Relaxed structures: Hf2TiN3

The amount of Ta in Hf2TiN3 was varied, by putting it in place of one Hf atom in cells of 30 and 12 atoms. In each cell the atoms and the lattice relaxed.

Hf2TiN3 (Immm), relaxed in LAK (VASP):
{"group": "Immm", "cell": {"a": 3.171, "b": 4.463, "c": 9.491}, "sites": [["Hf", "4i", 0, 0, 0.3364], ["N", "2d", 0, 0.5, 0], ["N", "4j", 0, 0.5, 0.3327], ["Ti", "2a", 0, 0, 0]]}

Ta substituting for Hf in Hf2TiN3 (Immm), 10% Ta, relaxed in PBE (VASP):
30
Lattice="-4.732 -2.2245 -4.7188 -4.732 -2.2245 4.7188 -6.3032 4.4359 0" pbc="T T T"
N -7.901 -0.002 -4.709
N -6.312 -2.227 -3.15
Hf -9.467 -0.018 -3.161
Hf -6.307 -0.005 -3.195
N -9.458 2.213 -3.173
Hf -7.903 -2.225 -1.552
N -11.036 -0.018 -1.57
N -7.877 -0.002 -1.558
N -4.737 -0.008 -1.558
Hf -4.729 -2.218 -1.545
Hf -7.885 2.208 -1.545
N -9.445 -2.233 0.01
N -6.315 -2.234 -0.003
Ti -12.571 -0.026 -0.017
Ti -9.499 -0.033 -0.032
Ti -6.307 -0.005 0.026
Ti -3.114 0.023 -0.032
N -9.458 2.213 0.011
N -6.299 2.223 -0.003
Hf -7.879 -2.217 1.558
Hf -4.739 -2.214 1.553
N -11.033 -0.007 1.568
N -7.875 -0.007 1.562
N -4.739 -0.004 1.562
Hf -7.875 2.204 1.553
N -6.309 -2.217 3.149
Hf -9.443 -0.01 3.167
Ta -6.307 -0.005 3.215
N -9.458 2.213 3.164
Ti -4.775 -2.209 4.702

Ta substituting for Hf in Hf2TiN3 (Immm), 25% Ta, relaxed in PBE (VASP):
12
Lattice="-1.5717 -2.2123 -4.7122 1.5717 2.2123 -4.7122 3.1389 -4.4213 0" pbc="T T T"
Hf 1.569 -2.211 -7.879
N -0.002 -2.214 -6.272
N 3.141 -2.207 -6.272
Hf 0 0 -6.258
N 1.573 -4.419 -4.7
Ti 1.569 -2.211 -4.744
N 1.566 -0.003 -4.7
N 0.014 -2.215 -3.153
N 3.125 -2.206 -3.153
Hf 0 0 -3.163
Ta 1.569 -2.211 -1.495
Ti 0 0 -0.044

Ta substituting for Hf in Hf2TiN3 (Immm), 25% Ta, relaxed in LAK (VASP):
12
Lattice="-1.5802 -2.2151 -4.7428 1.5802 2.2151 -4.7428 3.152 -4.4242 0" pbc="T T T"
Hf 1.576 -2.212 -7.95
N 0.002 -2.21 -6.333
N 3.15 -2.214 -6.333
Hf 0 0 -6.292
Ti 1.576 -2.212 -4.784
N 1.597 -4.424 -4.717
N 1.555 -0.001 -4.717
N 0.009 -2.218 -3.163
N 3.143 -2.206 -3.163
Hf 0 0 -3.185
Ta 1.576 -2.212 -1.47
Ti 0 0 -0.062
